Computed properties of HfVNi4 (Pmmn)

HfVNi4 was built from VNi2 (Immm) by making a 2 + 2 superlattice of V and Mo (100) planes, then replacing Mo by Hf.

How was it computed?
The geometry is from r2SCAN (our DFT code, 500 eV cutoff) under symmetry constraints. Single-point runs followed with the hybrid HSE06 (our DFT code). Values from PBEsol (VASP) and the machine-learned potential PET-OMat-S follow a separate relaxation.

Computing times, on virtual CPUs of a shared AMD EPYC server
Method | k-points | One run
r2SCAN (our DFT code) | 8×6×4 | 2.3 min on 1 CPU
r2SCAN (VASP) | 8×6×4 | not given
PBEsol (VASP) | 8×6×4 | not given
r2SCAN (our DFT code, second run) | 8×6×4 | 85 s on 1 CPU
mTASK (VASP) | 8×6×4 | not given
HISS (our DFT code) | 8×6×4 | 2.4 min on 8 CPUs
HSE06 (our DFT code) | 8×6×4 | 2.5 min on 8 CPUs
PET-OMat-S | n/a | under 1 s on 1 CPU
PBEsol+DMFT (w2dynamics) | 12×6×4 | not given
One run is the wall time to compute the 12-atom cell from scratch, at fixed geometry with those k-points, plus any analysis of its bands, orbitals and charges, which differs between methods. DMFT's k-points and times are for primitive cells, which can have fewer atoms, and one run covers its bands and all the iterations of its loop.

The cell's proportions changed by 41% as it relaxed. The properties listed below are for a state with no moment on Ni. HSE06 tends to make a metal's bands too wide and its moments too large, so a GGA is often nearer to measurement. The density of states is a broadened average over interpolated bands, and can be 20% or more from the value at the Fermi level itself.

Where are the atoms?
The crystal is orthorhombic, Pmmn (No. 59, origin choice 1), with a = 3.106 Å, b = 7.827 Å, c = 6.225 Å. Its sites are Hf 2a (0, 0, 0.621); V 2a (0, 0, 0.120); Ni 4e (0, 0.336, 0.656), 4e (0, 0.338, 0.102).

What does the calculation predict?
Method | Formation energy (eV/atom) | Volume per atom (Å³) | Bulk modulus (GPa) | Density of states within 0.4 eV of E_F (states/eV per atom)
r2SCAN | −0.293 | 12.61 | n/a | 0.67
HSE06 | n/a | n/a | n/a | 0.36
PBEsol | −0.336 | 12.43 | n/a | 0.73
PET-OMat-S | −0.321 | 12.86 | 173 | n/a

It has no band gap in r2SCAN. It has none in HISS or HSE06 either. Dynamical mean-field theory (PBEsol+DMFT in w2dynamics; U = 8.5 eV and J = 0.93 eV on Ni d; U = 4.9 eV and J = 0.64 eV on V d) describes the paramagnet at 600 K. Such results depend on U and J. The paramagnet is a Fermi liquid. It has a mass enhancement of 1.3 and no large unscreened d moment.

What is known of its stability?
At 0 K, PET-OMat-S finds no imaginary vibration in a supercell of 24 atoms.